Crystal record: TiPdSi2 (Pmmm)

TiPdSi2 was built from TiNiSi2 (Pmc21; itself made from TiSi by substitution) by replacing Ni by Pd.

How was it computed?
PBEsol: plane-wave DFT, gave the structure
PET-OMat-S: machine-learned potential, relaxed for itself
r2SCAN: meta-GGA DFT, relaxed for itself

Computing times, on virtual CPUs of a shared Intel Xeon (Granite Rapids) server
Method | k-points | One run
PBEsol | 10×9×9 | 29 s on 1 CPU
r2SCAN | 10×9×9 | 70 s on 1 CPU
PET-OMat-S | n/a | under 1 s on 1 CPU
One run is the wall time to compute the 4-atom cell from scratch, at fixed geometry with those k-points, plus any analysis of its bands, orbitals and charges, which differs between methods.

The density of states is a broadened average over interpolated bands, and can be 20% or more from the value at the Fermi level itself. The Fermi velocity is from interpolated bands, which at times puts it 10 to 20% too low.

Where are the atoms?
The crystal is orthorhombic (Pmmm). Its primitive cell in extended XYZ format, in Å:
4
Lattice="0 0 -3.4959 0 -4.0566 0 -3.9016 0 0" pbc="T T T"
Si 0 -2.028 0
Si -1.951 0 0
Ti -1.951 -2.028 -1.748
Pd 0 0 -1.748

What is known of its stability?
At 0 K, PBEsol finds no imaginary vibration at the zone centre, though PET-OMat-S finds a vibration that is very soft or unstable.

What does the calculation predict?
Formation energy (eV/atom): PBEsol gives −0.609, PET-OMat-S gives −0.509, r2SCAN gives −0.478
Volume per atom (Å³): PBEsol gives 13.83, PET-OMat-S gives 14.27, r2SCAN gives 14.03
Bulk modulus (GPa): PBEsol gives 164, PET-OMat-S gives 143
Density of states at E_F (states/eV per atom): PBEsol gives 0.47, r2SCAN gives 0.45
Shear modulus (GPa): PBEsol gives 30, PET-OMat-S gives 20
Debye temperature from elasticity (K): PBEsol gives 308, PET-OMat-S gives 252
Highest phonon at Γ (cm⁻¹): PBEsol gives 358, PET-OMat-S gives 345
Mean Fermi velocity (10⁵ m/s): PBEsol gives 4.5, r2SCAN gives 4.9

It has no band gap in PBEsol.